Relaxed structures: SrH2

In SrH2, every H atom was replaced by Cl, Br or I. Each began in the structure of SrH2, and the atoms and the lattice relaxed within its symmetry.

SrH2 (P63/mmc), unstable to distortion according to a learned potential, relaxed in HSE06 (VASP):
{"group": "P6_3/mmc", "cell": {"a": 4.106, "c": 5.706}, "sites": [["H", "2a", 0, 0, 0], ["H", "2d", "1/3", "2/3", 0.75], ["Sr", "2c", "1/3", "2/3", 0.25]]}

SrH2 (P63/mmc), unstable to distortion according to a learned potential, relaxed in PBEsol (VASP):
{"group": "P6_3/mmc", "cell": {"a": 4.077, "c": 5.545}, "sites": [["H", "2a", 0, 0, 0], ["H", "2d", "1/3", "2/3", 0.75], ["Sr", "2c", "1/3", "2/3", 0.25]]}

SrH2 (P63/mmc), unstable to distortion according to a learned potential, relaxed in r2SCAN (VASP):
{"group": "P6_3/mmc", "cell": {"a": 4.111, "c": 5.699}, "sites": [["H", "2a", 0, 0, 0], ["H", "2d", "1/3", "2/3", 0.75], ["Sr", "2c", "1/3", "2/3", 0.25]]}

SrH2 (P63/mmc), unstable to distortion according to a learned potential, relaxed in WC (ABINIT):
{"group": "P6_3/mmc", "cell": {"a": 4.067, "c": 5.539}, "sites": [["H", "2a", 0, 0, 0], ["H", "2d", "1/3", "2/3", 0.75], ["Sr", "2c", "1/3", "2/3", 0.25]]}

SrH2 (P63/mmc), unstable to distortion according to a learned potential, relaxed in vdW-DF3-opt2 (Quantum ESPRESSO):
{"group": "P6_3/mmc", "cell": {"a": 4.084, "c": 5.579}, "sites": [["H", "2a", 0, 0, 0], ["H", "2d", "1/3", "2/3", 0.75], ["Sr", "2c", "1/3", "2/3", 0.25]]}

SrH2 (P63/mmc), unstable to distortion according to a learned potential, relaxed in SCAN (VASP):
{"group": "P6_3/mmc", "cell": {"a": 4.105, "c": 5.688}, "sites": [["H", "2a", 0, 0, 0], ["H", "2d", "1/3", "2/3", 0.75], ["Sr", "2c", "1/3", "2/3", 0.25]]}

SrH2 (P63/mmc), unstable to distortion according to a learned potential, relaxed in AM05 (SIESTA):
{"group": "P6_3/mmc", "cell": {"a": 4.108, "c": 5.646}, "sites": [["H", "2a", 0, 0, 0], ["H", "2d", "1/3", "2/3", 0.75], ["Sr", "2c", "1/3", "2/3", 0.25]]}

SrCl2 (P63/mmc), unstable to distortion according to a learned potential, relaxed in HSE06 (VASP):
{"group": "P6_3/mmc", "cell": {"a": 5.013, "c": 7.05}, "sites": [["Cl", "2a", 0, 0, 0], ["Cl", "2d", "1/3", "2/3", 0.75], ["Sr", "2c", "1/3", "2/3", 0.25]]}

SrCl2 (P63/mmc), unstable to distortion according to a learned potential, relaxed in PBEsol (VASP):
{"group": "P6_3/mmc", "cell": {"a": 4.977, "c": 6.736}, "sites": [["Cl", "2a", 0, 0, 0], ["Cl", "2d", "1/3", "2/3", 0.75], ["Sr", "2c", "1/3", "2/3", 0.25]]}

SrCl2 (P63/mmc), unstable to distortion according to a learned potential, relaxed in r2SCAN (VASP):
{"group": "P6_3/mmc", "cell": {"a": 5.032, "c": 6.876}, "sites": [["Cl", "2a", 0, 0, 0], ["Cl", "2d", "1/3", "2/3", 0.75], ["Sr", "2c", "1/3", "2/3", 0.25]]}

SrCl2 (P63/mmc), unstable to distortion according to a learned potential, relaxed in vdW-DF3-opt2 (Quantum ESPRESSO):
{"group": "P6_3/mmc", "cell": {"a": 5.003, "c": 6.711}, "sites": [["Cl", "2a", 0, 0, 0], ["Cl", "2d", "1/3", "2/3", 0.75], ["Sr", "2c", "1/3", "2/3", 0.25]]}

SrCl2 (P63/mmc), unstable to distortion according to a learned potential, relaxed in SCAN (VASP):
{"group": "P6_3/mmc", "cell": {"a": 5.025, "c": 6.836}, "sites": [["Cl", "2a", 0, 0, 0], ["Cl", "2d", "1/3", "2/3", 0.75], ["Sr", "2c", "1/3", "2/3", 0.25]]}

SrCl2 (P63/mmc), unstable to distortion according to a learned potential, relaxed in AM05 (SIESTA):
{"group": "P6_3/mmc", "cell": {"a": 4.995, "c": 6.696}, "sites": [["Cl", "2a", 0, 0, 0], ["Cl", "2d", "1/3", "2/3", 0.75], ["Sr", "2c", "1/3", "2/3", 0.25]]}

SrBr2 (P63/mmc), unstable to distortion according to a learned potential, relaxed in HSE06 (VASP):
{"group": "P6_3/mmc", "cell": {"a": 5.307, "c": 7.508}, "sites": [["Br", "2a", 0, 0, 0], ["Br", "2d", "1/3", "2/3", 0.75], ["Sr", "2c", "1/3", "2/3", 0.25]]}

SrBr2 (P63/mmc), unstable to distortion according to a learned potential, relaxed in PBEsol (VASP):
{"group": "P6_3/mmc", "cell": {"a": 5.273, "c": 7.141}, "sites": [["Br", "2a", 0, 0, 0], ["Br", "2d", "1/3", "2/3", 0.75], ["Sr", "2c", "1/3", "2/3", 0.25]]}

SrBr2 (P63/mmc), unstable to distortion according to a learned potential, relaxed in r2SCAN (VASP):
{"group": "P6_3/mmc", "cell": {"a": 5.332, "c": 7.357}, "sites": [["Br", "2a", 0, 0, 0], ["Br", "2d", "1/3", "2/3", 0.75], ["Sr", "2c", "1/3", "2/3", 0.25]]}

SrBr2 (P63/mmc), unstable to distortion according to a learned potential, relaxed in vdW-DF3-opt2 (Quantum ESPRESSO):
{"group": "P6_3/mmc", "cell": {"a": 5.305, "c": 7.132}, "sites": [["Br", "2a", 0, 0, 0], ["Br", "2d", "1/3", "2/3", 0.75], ["Sr", "2c", "1/3", "2/3", 0.25]]}

SrBr2 (P63/mmc), unstable to distortion according to a learned potential, relaxed in SCAN (VASP):
{"group": "P6_3/mmc", "cell": {"a": 5.322, "c": 7.323}, "sites": [["Br", "2a", 0, 0, 0], ["Br", "2d", "1/3", "2/3", 0.75], ["Sr", "2c", "1/3", "2/3", 0.25]]}

SrBr2 (P63/mmc), unstable to distortion according to a learned potential, relaxed in AM05 (SIESTA):
{"group": "P6_3/mmc", "cell": {"a": 5.29, "c": 7.093}, "sites": [["Br", "2a", 0, 0, 0], ["Br", "2d", "1/3", "2/3", 0.75], ["Sr", "2c", "1/3", "2/3", 0.25]]}

SrI2 (P63/mmc), unstable to distortion according to a learned potential, relaxed in HSE06 (VASP):
{"group": "P6_3/mmc", "cell": {"a": 5.744, "c": 8.221}, "sites": [["I", "2a", 0, 0, 0], ["I", "2d", "1/3", "2/3", 0.75], ["Sr", "2c", "1/3", "2/3", 0.25]]}

SrI2 (P63/mmc), unstable to distortion according to a learned potential, relaxed in PBEsol (VASP):
{"group": "P6_3/mmc", "cell": {"a": 5.712, "c": 7.736}, "sites": [["I", "2a", 0, 0, 0], ["I", "2d", "1/3", "2/3", 0.75], ["Sr", "2c", "1/3", "2/3", 0.25]]}

SrI2 (P63/mmc), unstable to distortion according to a learned potential, relaxed in r2SCAN (VASP):
{"group": "P6_3/mmc", "cell": {"a": 5.78, "c": 8.128}, "sites": [["I", "2a", 0, 0, 0], ["I", "2d", "1/3", "2/3", 0.75], ["Sr", "2c", "1/3", "2/3", 0.25]]}

SrI2 (P63/mmc), unstable to distortion according to a learned potential, relaxed in WC (ABINIT):
{"group": "P6_3/mmc", "cell": {"a": 5.705, "c": 7.741}, "sites": [["I", "2a", 0, 0, 0], ["I", "2d", "1/3", "2/3", 0.75], ["Sr", "2c", "1/3", "2/3", 0.25]]}

SrI2 (P63/mmc), unstable to distortion according to a learned potential, relaxed in vdW-DF3-opt2 (Quantum ESPRESSO):
{"group": "P6_3/mmc", "cell": {"a": 5.745, "c": 7.709}, "sites": [["I", "2a", 0, 0, 0], ["I", "2d", "1/3", "2/3", 0.75], ["Sr", "2c", "1/3", "2/3", 0.25]]}

SrI2 (P63/mmc), unstable to distortion according to a learned potential, relaxed in SCAN (VASP):
{"group": "P6_3/mmc", "cell": {"a": 5.774, "c": 8.083}, "sites": [["I", "2a", 0, 0, 0], ["I", "2d", "1/3", "2/3", 0.75], ["Sr", "2c", "1/3", "2/3", 0.25]]}

SrI2 (P63/mmc), unstable to distortion according to a learned potential, relaxed in AM05 (SIESTA):
{"group": "P6_3/mmc", "cell": {"a": 5.731, "c": 7.658}, "sites": [["I", "2a", 0, 0, 0], ["I", "2d", "1/3", "2/3", 0.75], ["Sr", "2c", "1/3", "2/3", 0.25]]}
